Relaxed structures: V3W3N4

One point defect at a time was put into V3W3N4: N vacancy (site 1 of 4); N vacancy (site 3 of 4). The perfect cell has 40 atoms. Its lattice was held, and the atoms relaxed.

A neutral N vacancy (site 1 of 4) in V3W3N4 (P4mm), 40-atom cell, relaxed in r2SCAN:
{"group": "I4mm", "cell": {"a": 5.794, "c": 24.765}, "sites": [["N", "2a", 0, 0, 0.0858], ["N", "2a", 0, 0, 0.4151], ["N", "2a", 0, 0, 0.9144], ["N", "4b", 0, 0.5, 0.0864], ["N", "4b", 0, 0.5, 0.4143], ["N", "8c", 0.2492, 0.2492, 0.6608], ["N", "8c", 0.2497, 0.2497, 0.3368], ["V", "2a", 0, 0, 0.3286], ["V", "2a", 0, 0, 0.8293], ["V", "4b", 0, 0.5, 0.3291], ["V", "8c", 0.2463, 0.2463, 0.0744], ["V", "8c", 0.2489, 0.2489, 0.4231], ["W", "2a", 0, 0, 0.1733], ["W", "2a", 0, 0, 0.4994], ["W", "2a", 0, 0, 0.6697], ["W", "2a", 0, 0, 0.9986], ["W", "4b", 0, 0.5, 0.1763], ["W", "4b", 0, 0.5, 0.4994], ["W", "8c", 0.2499, 0.2499, 0.7522]]}

A neutral N vacancy (site 1 of 4) in V3W3N4 (P4mm), 40-atom cell, relaxed in PBEsol:
{"group": "I4mm", "cell": {"a": 5.773, "c": 24.578}, "sites": [["N", "2a", 0, 0, 0.0853], ["N", "2a", 0, 0, 0.4152], ["N", "2a", 0, 0, 0.9144], ["N", "4b", 0, 0.5, 0.0863], ["N", "4b", 0, 0.5, 0.4144], ["N", "8c", 0.2496, 0.2496, 0.6613], ["N", "8c", 0.2498, 0.2498, 0.3367], ["V", "2a", 0, 0, 0.3296], ["V", "2a", 0, 0, 0.8301], ["V", "4b", 0, 0.5, 0.3302], ["V", "8c", 0.2468, 0.2468, 0.0754], ["V", "8c", 0.2493, 0.2493, 0.4219], ["W", "2a", 0, 0, 0.1724], ["W", "2a", 0, 0, 0.4995], ["W", "2a", 0, 0, 0.6674], ["W", "2a", 0, 0, 0.9986], ["W", "4b", 0, 0.5, 0.1756], ["W", "4b", 0, 0.5, 0.4994], ["W", "8c", 0.2498, 0.2498, 0.7522]]}

A neutral N vacancy (site 3 of 4) in V3W3N4 (P4mm), 40-atom cell, relaxed in r2SCAN:
{"group": "I4mm", "cell": {"a": 5.794, "c": 24.765}, "sites": [["N", "2a", 0, 0, 0.0862], ["N", "2a", 0, 0, 0.5872], ["N", "2a", 0, 0, 0.9129], ["N", "4b", 0, 0.5, 0.0867], ["N", "4b", 0, 0.5, 0.4106], ["N", "8c", 0.2484, 0.2484, 0.3359], ["N", "8c", 0.2495, 0.2495, 0.1642], ["V", "2a", 0, 0, 0.173], ["V", "2a", 0, 0, 0.3356], ["V", "2a", 0, 0, 0.6727], ["V", "2a", 0, 0, 0.8279], ["V", "4b", 0, 0.5, 0.172], ["V", "4b", 0, 0.5, 0.3222], ["V", "8c", 0.2493, 0.2493, 0.0784], ["W", "2a", 0, 0, 0.0007], ["W", "2a", 0, 0, 0.5028], ["W", "4b", 0, 0.5, 0.0018], ["W", "8c", 0.2394, 0.2394, 0.4229], ["W", "8c", 0.2487, 0.2487, 0.7493]]}

A neutral N vacancy (site 3 of 4) in V3W3N4 (P4mm), 40-atom cell, relaxed in PBEsol:
{"group": "I4mm", "cell": {"a": 5.773, "c": 24.578}, "sites": [["N", "2a", 0, 0, 0.0863], ["N", "2a", 0, 0, 0.5872], ["N", "2a", 0, 0, 0.9132], ["N", "4b", 0, 0.5, 0.0865], ["N", "4b", 0, 0.5, 0.4107], ["N", "8c", 0.2484, 0.2484, 0.3357], ["N", "8c", 0.2496, 0.2496, 0.1643], ["V", "2a", 0, 0, 0.1718], ["V", "2a", 0, 0, 0.3348], ["V", "2a", 0, 0, 0.6716], ["V", "2a", 0, 0, 0.8288], ["V", "4b", 0, 0.5, 0.1707], ["V", "4b", 0, 0.5, 0.3232], ["V", "8c", 0.2491, 0.2491, 0.0796], ["W", "2a", 0, 0, 0.0009], ["W", "2a", 0, 0, 0.5028], ["W", "4b", 0, 0.5, 0.0018], ["W", "8c", 0.2399, 0.2399, 0.4225], ["W", "8c", 0.249, 0.249, 0.7493]]}
